Relaxed structures: Pt3Ag

In Pt3Ag, one Ag atom in 8 was replaced by Sr, Y or Rh. All runs used one cell of 32 atoms, in which the atoms and the lattice relaxed.

Pt3Ag (Pm-3m), relaxed in HSEsol:
{"group": "Pm-3m", "cell": {"a": 3.925}, "sites": [["Ag", "1a", 0, 0, 0], ["Pt", "3c", 0, 0.5, 0.5]]}

Sr substituting for Ag in Pt3Ag (Pm-3m), 1 in 8, relaxed in r2SCAN:
{"group": "Pm-3m", "cell": {"a": 7.993}, "sites": [["Ag", "1b", 0.5, 0.5, 0.5], ["Ag", "3c", 0, 0.5, 0.5], ["Ag", "3d", 0, 0, 0.5], ["Pt", "12i", 0, 0.2562, 0.2562], ["Pt", "12j", 0.2511, 0.2511, 0.5], ["Sr", "1a", 0, 0, 0]]}

Sr substituting for Ag in Pt3Ag (Pm-3m), 1 in 8, relaxed in PBEsol:
{"group": "Pm-3m", "cell": {"a": 7.932}, "sites": [["Ag", "1b", 0.5, 0.5, 0.5], ["Ag", "3c", 0, 0.5, 0.5], ["Ag", "3d", 0, 0, 0.5], ["Pt", "12i", 0, 0.2555, 0.2555], ["Pt", "12j", 0.251, 0.251, 0.5], ["Sr", "1a", 0, 0, 0]]}

Sr substituting for Ag in Pt3Ag (Pm-3m), 1 in 8, relaxed in r2SCAN+SOC:
{"group": "Pm-3m", "cell": {"a": 7.991}, "sites": [["Ag", "1b", 0.5, 0.5, 0.5], ["Ag", "3c", 0, 0.5, 0.5], ["Ag", "3d", 0, 0, 0.5], ["Pt", "12i", 0, 0.2563, 0.2563], ["Pt", "12j", 0.251, 0.251, 0.5], ["Sr", "1a", 0, 0, 0]]}

Sr substituting for Ag in Pt3Ag (Pm-3m), 1 in 8, relaxed in HSE06:
{"group": "Pm-3m", "cell": {"a": 7.977}, "sites": [["Ag", "1b", 0.5, 0.5, 0.5], ["Ag", "3c", 0, 0.5, 0.5], ["Ag", "3d", 0, 0, 0.5], ["Pt", "12i", 0, 0.256, 0.256], ["Pt", "12j", 0.2511, 0.2511, 0.5], ["Sr", "1a", 0, 0, 0]]}

Sr substituting for Ag in Pt3Ag (Pm-3m), 1 in 8, relaxed in HSEsol:
{"group": "Pm-3m", "cell": {"a": 7.902}, "sites": [["Ag", "1b", 0.5, 0.5, 0.5], ["Ag", "3c", 0, 0.5, 0.5], ["Ag", "3d", 0, 0, 0.5], ["Pt", "12i", 0, 0.2557, 0.2557], ["Pt", "12j", 0.251, 0.251, 0.5], ["Sr", "1a", 0, 0, 0]]}

Y substituting for Ag in Pt3Ag (Pm-3m), 1 in 8, relaxed in r2SCAN:
{"group": "Pm-3m", "cell": {"a": 7.974}, "sites": [["Ag", "1b", 0.5, 0.5, 0.5], ["Ag", "3c", 0, 0.5, 0.5], ["Ag", "3d", 0, 0, 0.5], ["Pt", "12i", 0, 0.2529, 0.2529], ["Pt", "12j", 0.2507, 0.2507, 0.5], ["Y", "1a", 0, 0, 0]]}

Y substituting for Ag in Pt3Ag (Pm-3m), 1 in 8, relaxed in PBEsol:
{"group": "Pm-3m", "cell": {"a": 7.915}, "sites": [["Ag", "1b", 0.5, 0.5, 0.5], ["Ag", "3c", 0, 0.5, 0.5], ["Ag", "3d", 0, 0, 0.5], ["Pt", "12i", 0, 0.2527, 0.2527], ["Pt", "12j", 0.2506, 0.2506, 0.5], ["Y", "1a", 0, 0, 0]]}

Y substituting for Ag in Pt3Ag (Pm-3m), 1 in 8, relaxed in r2SCAN+SOC:
{"group": "Pm-3m", "cell": {"a": 7.971}, "sites": [["Ag", "1b", 0.5, 0.5, 0.5], ["Ag", "3c", 0, 0.5, 0.5], ["Ag", "3d", 0, 0, 0.5], ["Pt", "12i", 0, 0.253, 0.253], ["Pt", "12j", 0.2506, 0.2506, 0.5], ["Y", "1a", 0, 0, 0]]}

Y substituting for Ag in Pt3Ag (Pm-3m), 1 in 8, relaxed in HSE06:
{"group": "Pm-3m", "cell": {"a": 7.958}, "sites": [["Ag", "1b", 0.5, 0.5, 0.5], ["Ag", "3c", 0, 0.5, 0.5], ["Ag", "3d", 0, 0, 0.5], ["Pt", "12i", 0, 0.2527, 0.2527], ["Pt", "12j", 0.2507, 0.2507, 0.5], ["Y", "1a", 0, 0, 0]]}

Y substituting for Ag in Pt3Ag (Pm-3m), 1 in 8, relaxed in HSEsol:
{"group": "Pm-3m", "cell": {"a": 7.886}, "sites": [["Ag", "1b", 0.5, 0.5, 0.5], ["Ag", "3c", 0, 0.5, 0.5], ["Ag", "3d", 0, 0, 0.5], ["Pt", "12i", 0, 0.2528, 0.2528], ["Pt", "12j", 0.2507, 0.2507, 0.5], ["Y", "1a", 0, 0, 0]]}

Rh substituting for Ag in Pt3Ag (Pm-3m), 1 in 8, relaxed in r2SCAN:
{"group": "Pm-3m", "cell": {"a": 7.922}, "sites": [["Ag", "1b", 0.5, 0.5, 0.5], ["Ag", "3c", 0, 0.5, 0.5], ["Ag", "3d", 0, 0, 0.5], ["Pt", "12i", 0, 0.2472, 0.2472], ["Pt", "12j", 0.25, 0.25, 0.5], ["Rh", "1a", 0, 0, 0]]}

Rh substituting for Ag in Pt3Ag (Pm-3m), 1 in 8, relaxed in PBEsol:
{"group": "Pm-3m", "cell": {"a": 7.867}, "sites": [["Ag", "1b", 0.5, 0.5, 0.5], ["Ag", "3c", 0, 0.5, 0.5], ["Ag", "3d", 0, 0, 0.5], ["Pt", "12i", 0, 0.2474, 0.2474], ["Pt", "12j", 0.2499, 0.2499, 0.5], ["Rh", "1a", 0, 0, 0]]}

Rh substituting for Ag in Pt3Ag (Pm-3m), 1 in 8, relaxed in r2SCAN+SOC:
{"group": "Pm-3m", "cell": {"a": 7.92}, "sites": [["Ag", "1b", 0.5, 0.5, 0.5], ["Ag", "3c", 0, 0.5, 0.5], ["Ag", "3d", 0, 0, 0.5], ["Pt", "12i", 0, 0.2472, 0.2472], ["Pt", "12j", 0.2499, 0.2499, 0.5], ["Rh", "1a", 0, 0, 0]]}

Rh substituting for Ag in Pt3Ag (Pm-3m), 1 in 8, relaxed in HSE06:
{"group": "Pm-3m", "cell": {"a": 7.905}, "sites": [["Ag", "1b", 0.5, 0.5, 0.5], ["Ag", "3c", 0, 0.5, 0.5], ["Ag", "3d", 0, 0, 0.5], ["Pt", "12i", 0, 0.2468, 0.2468], ["Pt", "12j", 0.2502, 0.2502, 0.5], ["Rh", "1a", 0, 0, 0]]}

Rh substituting for Ag in Pt3Ag (Pm-3m), 1 in 8, relaxed in HSEsol:
{"group": "Pm-3m", "cell": {"a": 7.834}, "sites": [["Ag", "1b", 0.5, 0.5, 0.5], ["Ag", "3c", 0, 0.5, 0.5], ["Ag", "3d", 0, 0, 0.5], ["Pt", "12i", 0, 0.247, 0.247], ["Pt", "12j", 0.2502, 0.2502, 0.5], ["Rh", "1a", 0, 0, 0]]}
